Relaxed structures: Co6AgCu

One point defect at a time was put into Co6AgCu: Ag-on-Co antisite (next to 3 Ag, 8 Co and 1 Cu); Ag vacancy. The perfect cell has 32 atoms. Its lattice was held, and the atoms relaxed.

A neutral Ag-on-Co antisite (next to 3 Ag, 8 Co and 1 Cu) in Co6AgCu (C2/m), 32-atom cell, spin-polarized, relaxed in PBEsol:
32
Lattice="0 7.0801 0 3.1864 -3.5401 -6.406 -7.9952 0 -0.0035" pbc="T T T"
Ag -0.803 -1.831 -6.402
Ag 3.15 0 -6.392
Ag -0.803 1.831 -6.402
Ag -4.813 3.54 -6.386
Co 0.767 0 -5.549
Co 0.818 3.54 -5.509
Co -3.215 -1.828 -5.445
Co -3.215 1.828 -5.445
Co 2.32 -1.774 -4.742
Co -1.608 0 -4.679
Co 2.32 1.774 -4.742
Co -1.661 3.54 -4.698
Co 0.007 -1.78 -3.971
Co -3.953 0 -3.976
Co 0.007 1.78 -3.971
Co -3.995 3.54 -3.895
Cu 1.581 0 -3.254
Cu -2.381 1.77 -3.184
Cu 1.584 3.54 -3.232
Cu -2.381 5.31 -3.184
Co -0.805 0 -2.451
Co -4.788 1.675 -2.521
Co -0.794 3.54 -2.456
Co -4.788 5.405 -2.521
Co -3.123 0 -1.685
Co 0.753 1.698 -1.731
Co -3.042 3.54 -1.655
Co 0.753 5.382 -1.731
Co -5.648 0 -0.925
Co -1.612 1.758 -0.875
Ag -5.599 3.54 -0.87
Co -1.612 5.323 -0.875

A neutral Ag vacancy in Co6AgCu (C2/m), 32-atom cell, spin-polarized, relaxed in PBEsol:
{"group": "C2/m", "cell": {"a": 14.31, "b": 7.08, "c": 7.995, "beta": 116.42}, "sites": [["Ag", "2b", 0, 0.5, 0], ["Ag", "4h", 0, 0.2468, 0.5], ["Co", "4i", 0.065, 0, 0.7689], ["Co", "4i", 0.0704, 0.5, 0.7566], ["Co", "4i", 0.1263, 0.5, 0.4829], ["Co", "4i", 0.1334, 0, 0.5039], ["Co", "4i", 0.1905, 0, 0.2505], ["Co", "4i", 0.1909, 0.5, 0.2532], ["Co", "8j", 0.0638, 0.2246, 0.2389], ["Co", "8j", 0.1271, 0.2427, 0.9972], ["Co", "8j", 0.192, 0.2518, 0.7542], ["Cu", "4f", 0.25, 0.25, 0.5], ["Cu", "4i", 0.2492, 0.5, 0.0024]]}
